Relaxed structures: NaMnO2

In NaMnO2, every Na atom was replaced by Li or Cu. Each began in the structure of NaMnO2, and the atoms and the lattice relaxed within its symmetry.

LiMnO2 (P-1), spin-polarized, relaxed in PBEsol (VASP):
{"group": "P-1", "cell": {"a": 2.774, "b": 3.032, "c": 5.006, "alpha": 79.13, "beta": 74.22, "gamma": 63.12}, "sites": [["Li", "1h", 0.5, 0.5, 0.5], ["Mn", "1a", 0, 0, 0], ["O", "2i", 0.276, 0.2146, 0.2336]]}

CuMnO2 (P-1), held on the lattice of NaMnO2, spin-polarized, relaxed in PBEsol (VASP) (doubtful: the cells may differ in a second way, such as a distortion that only some of them made, so their differences needn't come from the stated change):
{"group": "P-1", "cell": {"a": 2.831, "b": 3.177, "c": 5.512, "alpha": 78.46, "beta": 75.31, "gamma": 63.64}, "sites": [["Cu", "1h", 0.5, 0.5, 0.5], ["Mn", "1a", 0, 0, 0], ["O", "2i", 0.2867, 0.387, 0.2159]]}
